PdTi3Ge2Si2 (Pm)

PdTi3Ge2Si2 was modelled from PdNi3Ge2Si2 (Pm; itself made from NiGe by substitution) by replacing Ni by Ti.

How was it computed?
PBEsol: plane-wave DFT (VASP), gave the structure
SevenNet-0: machine-learned potential, relaxed for itself

Computing times, on virtual CPUs of a shared server
Method | k-points | One run
PBEsol (VASP) | 8×12×7 | 2.9 min on 6 CPUs
SevenNet-0 | n/a | under 1 s on 1 CPU
One run is the wall time to compute the 8-atom cell from scratch, at fixed geometry with those k-points, plus any analysis of its bands, orbitals and charges, which differs between methods.

The cell's proportions changed by 40% as it relaxed. The density of states is a broadened average over interpolated bands, and can be 20% or more from the value at the Fermi level itself.

Where are the atoms?
data_PdTi3Ge2Si2
_symmetry_space_group_name_H-M 'Pm'
_symmetry_Int_Tables_number 6
_cell_length_a 6.027
_cell_length_b 2.971
_cell_length_c 6.983
_cell_angle_alpha 90
_cell_angle_beta 90.7
_cell_angle_gamma 90
loop_
_atom_site_label
_atom_site_fract_x
_atom_site_fract_y
_atom_site_fract_z
Si1 0.6865 0 0.0461
Si2 0.1782 0 0.467
Ti1 0.5136 0 0.6918
Ti2 0.4844 0.5 0.3105
Ti3 0.0005 0.5 0.1905
Ge1 0.317 0.5 0.9478
Ge2 0.8265 0.5 0.5356
Pd1 0.9934 0 0.8106

What does the calculation predict?
Property | Method and value
Formation energy (eV/atom) | PBEsol gives −0.439, SevenNet-0 gives −0.517
Volume per atom (Å³) | PBEsol gives 15.63, SevenNet-0 gives 16.45
Bulk modulus (GPa) | SevenNet-0 gives 126
Density of states at E_F (states/eV per atom) | PBEsol gives 0.66

It has no band gap in PBEsol, and the states at the Fermi level are mainly Ti d.

What is known of its stability?
At 0 K, SevenNet-0 finds no imaginary vibration in a supercell of 64 atoms.